Relaxed structures: ThSc3As4

The amount of Sn in ThSc3As4 was varied, by putting it in place of one As atom (next to 6 Sc) in cells of 32, 16 and 8 atoms. In each cell the atoms and the lattice relaxed.

ThSc3As4 (Pm-3m), relaxed in PBEsol+SOC (our DFT code):
{"group": "Pm-3m", "cell": {"a": 5.616}, "sites": [["As", "1b", 0.5, 0.5, 0.5], ["As", "3d", 0, 0, 0.5], ["Sc", "3c", 0, 0.5, 0.5], ["Th", "1a", 0, 0, 0]]}

ThSc3As4 (Pm-3m), relaxed in r2SCAN+SOC (our DFT code):
{"group": "Pm-3m", "cell": {"a": 5.678}, "sites": [["As", "1b", 0.5, 0.5, 0.5], ["As", "3d", 0, 0, 0.5], ["Sc", "3c", 0, 0.5, 0.5], ["Th", "1a", 0, 0, 0]]}

Sn substituting for As (next to 6 Sc) in ThSc3As4 (Pm-3m), 6.25% Sn, relaxed in r2SCAN (our DFT code):
{"group": "Im-3m", "cell": {"a": 11.406}, "sites": [["As", "6b", 0, 0, 0.5], ["As", "24h", 0, 0.2514, 0.2514], ["Sc", "12d", 0, 0.25, 0.5], ["Sc", "12e", 0, 0, 0.2574], ["Sn", "2a", 0, 0, 0], ["Th", "8c", 0.25, 0.25, 0.25]]}

Sn substituting for As (next to 6 Sc) in ThSc3As4 (Pm-3m), 6.25% Sn, relaxed in PBEsol (VASP):
{"group": "Im-3m", "cell": {"a": 11.287}, "sites": [["As", "6b", 0, 0, 0.5], ["As", "24h", 0, 0.2511, 0.2511], ["Sc", "12d", 0, 0.25, 0.5], ["Sc", "12e", 0, 0, 0.2585], ["Sn", "2a", 0, 0, 0], ["Th", "8c", 0.25, 0.25, 0.25]]}

Sn substituting for As (next to 6 Sc) in ThSc3As4 (Pm-3m), 6.25% Sn, relaxed in r2SCAN+SOC (our DFT code):
{"group": "Im-3m", "cell": {"a": 11.402}, "sites": [["As", "6b", 0, 0, 0.5], ["As", "24h", 0, 0.2514, 0.2514], ["Sc", "12d", 0, 0.25, 0.5], ["Sc", "12e", 0, 0, 0.2574], ["Sn", "2a", 0, 0, 0], ["Th", "8c", 0.25, 0.25, 0.25]]}

Sn substituting for As (next to 6 Sc) in ThSc3As4 (Pm-3m), 12.5% Sn, relaxed in r2SCAN (our DFT code):
{"group": "Fm-3m", "cell": {"a": 11.45}, "sites": [["As", "4b", 0, 0, 0.5], ["As", "24d", 0, 0.25, 0.25], ["Sc", "24e", 0, 0, 0.2557], ["Sn", "4a", 0, 0, 0], ["Th", "8c", 0.25, 0.25, 0.25]]}

Sn substituting for As (next to 6 Sc) in ThSc3As4 (Pm-3m), 12.5% Sn, relaxed in PBEsol (VASP):
{"group": "Fm-3m", "cell": {"a": 11.324}, "sites": [["As", "4b", 0, 0, 0.5], ["As", "24d", 0, 0.25, 0.25], ["Sc", "24e", 0, 0, 0.2569], ["Sn", "4a", 0, 0, 0], ["Th", "8c", 0.25, 0.25, 0.25]]}

Sn substituting for As (next to 6 Sc) in ThSc3As4 (Pm-3m), 12.5% Sn, relaxed in PBEsol+SOC (our DFT code):
{"group": "Fm-3m", "cell": {"a": 11.31}, "sites": [["As", "4b", 0, 0, 0.5], ["As", "24d", 0, 0.25, 0.25], ["Sc", "24e", 0, 0, 0.2568], ["Sn", "4a", 0, 0, 0], ["Th", "8c", 0.25, 0.25, 0.25]]}

Sn substituting for As (next to 6 Sc) in ThSc3As4 (Pm-3m), 12.5% Sn, relaxed in r2SCAN+SOC (our DFT code):
{"group": "Fm-3m", "cell": {"a": 11.445}, "sites": [["As", "4b", 0, 0, 0.5], ["As", "24d", 0, 0.25, 0.25], ["Sc", "24e", 0, 0, 0.2557], ["Sn", "4a", 0, 0, 0], ["Th", "8c", 0.25, 0.25, 0.25]]}

Sn substituting for As (next to 6 Sc) in ThSc3As4 (Pm-3m), 25% Sn, relaxed in r2SCAN (our DFT code):
{"group": "Pm-3m", "cell": {"a": 5.775}, "sites": [["As", "3d", 0, 0, 0.5], ["Sc", "3c", 0, 0.5, 0.5], ["Sn", "1b", 0.5, 0.5, 0.5], ["Th", "1a", 0, 0, 0]]}

Sn substituting for As (next to 6 Sc) in ThSc3As4 (Pm-3m), 25% Sn, relaxed in PBEsol (VASP):
{"group": "Pm-3m", "cell": {"a": 5.71}, "sites": [["As", "3d", 0, 0, 0.5], ["Sc", "3c", 0, 0.5, 0.5], ["Sn", "1b", 0.5, 0.5, 0.5], ["Th", "1a", 0, 0, 0]]}

Sn substituting for As (next to 6 Sc) in ThSc3As4 (Pm-3m), 25% Sn, relaxed in PBEsol+SOC (our DFT code):
{"group": "Pm-3m", "cell": {"a": 5.703}, "sites": [["As", "3d", 0, 0, 0.5], ["Sc", "3c", 0, 0.5, 0.5], ["Sn", "1b", 0.5, 0.5, 0.5], ["Th", "1a", 0, 0, 0]]}

Sn substituting for As (next to 6 Sc) in ThSc3As4 (Pm-3m), 25% Sn, relaxed in r2SCAN+SOC (our DFT code):
{"group": "Pm-3m", "cell": {"a": 5.773}, "sites": [["As", "3d", 0, 0, 0.5], ["Sc", "3c", 0, 0.5, 0.5], ["Sn", "1b", 0.5, 0.5, 0.5], ["Th", "1a", 0, 0, 0]]}
